Relaxed structures: ZrPd2Au

Films of ZrPd2Au with (100) faces were cut to different thicknesses. Each has the bulk's composition, and bare surfaces. Indices refer to the conventional cell of the ordered crystal (I4/mmm). On the tetragonal axes of the simpler crystal in which Zr and Au aren't told apart, (100) is of the type {110}. The in-plane lattice was held at the bulk's, and all atoms relaxed.

The (100) surface of ZrPd2Au (I4/mmm), 4.0 Å film, relaxed in r2SCAN:
8
Lattice="4.0619 0 0 0 8.1042 0 0 0 15.0142" pbc="T T F"
Au 2.031 0 6.266
Pd 0 2.144 6.534
Pd 0 5.96 6.534
Zr 2.031 4.052 6.791
Zr 0 0 8.223
Pd 2.031 1.908 8.48
Pd 2.031 6.197 8.48
Au 0 4.052 8.748

The (100) surface of ZrPd2Au (I4/mmm), 4.0 Å film, relaxed in PBEsol:
8
Lattice="4.0307 0 0 0 8.0382 0 0 0 15.0142" pbc="T T F"
Au 2.015 0 6.33
Pd 0 2.096 6.553
Pd 0 5.942 6.553
Zr 2.015 4.019 6.753
Zr 0 0 8.261
Pd 2.015 1.923 8.461
Pd 2.015 6.115 8.461
Au 0 4.019 8.685

The (100) surface of ZrPd2Au (I4/mmm), 6.0 Å film, relaxed in r2SCAN:
12
Lattice="4.0619 0 0 0 8.1042 0 0 0 17.0285" pbc="T T F"
Au 2.031 0 6.463
Pd 0 2.109 6.555
Zr 2.031 4.052 6.56
Pd 0 5.995 6.555
Zr 0 0 8.514
Pd 2.031 2.07 8.514
Au 0 4.052 8.514
Pd 2.031 6.034 8.514
Pd 0 2.109 10.473
Zr 2.031 4.052 10.468
Pd 0 5.995 10.473
Au 2.031 0 10.565

The (100) surface of ZrPd2Au (I4/mmm), 6.0 Å film, relaxed in PBEsol:
12
Lattice="4.0307 0 0 0 8.0382 0 0 0 17.0285" pbc="T T F"
Au 2.015 0 6.484
Pd 0 2.073 6.583
Zr 2.015 4.019 6.564
Pd 0 5.965 6.583
Zr 0 0 8.514
Pd 2.015 2.063 8.514
Au 0 4.019 8.514
Pd 2.015 5.975 8.514
Pd 0 2.073 10.446
Pd 0 5.965 10.446
Au 2.015 0 10.545
Zr 2.015 4.019 10.464

The (100) surface of ZrPd2Au (I4/mmm), 8.1 Å film, relaxed in r2SCAN:
16
Lattice="4.0619 0 0 0 8.1042 0 0 0 19.0427" pbc="T T F"
Au 2.031 0 6.385
Pd 0 2.13 6.554
Zr 2.031 4.052 6.6
Pd 0 5.974 6.554
Zr 0 0 8.387
Pd 2.031 2.064 8.515
Pd 2.031 6.04 8.515
Au 0 4.052 8.589
Au 2.031 0 10.454
Pd 0 1.988 10.528
Pd 0 6.116 10.528
Zr 2.031 4.052 10.655
Zr 0 0 12.442
Pd 2.031 1.922 12.489
Pd 2.031 6.182 12.489
Au 0 4.052 12.658

The (100) surface of ZrPd2Au (I4/mmm), 8.1 Å film, relaxed in PBEsol:
16
Lattice="4.0307 0 0 0 8.0382 0 0 0 19.0427" pbc="T T F"
Au 2.015 0 6.417
Pd 0 2.095 6.587
Zr 2.015 4.019 6.609
Pd 0 5.944 6.587
Zr 0 0 8.404
Pd 2.015 2.047 8.526
Pd 2.015 5.991 8.526
Au 0 4.019 8.583
Au 2.015 0 10.46
Pd 0 1.972 10.517
Pd 0 6.067 10.517
Zr 2.015 4.019 10.639
Zr 0 0 12.434
Pd 2.015 1.925 12.455
Pd 2.015 6.114 12.455
Au 0 4.019 12.626
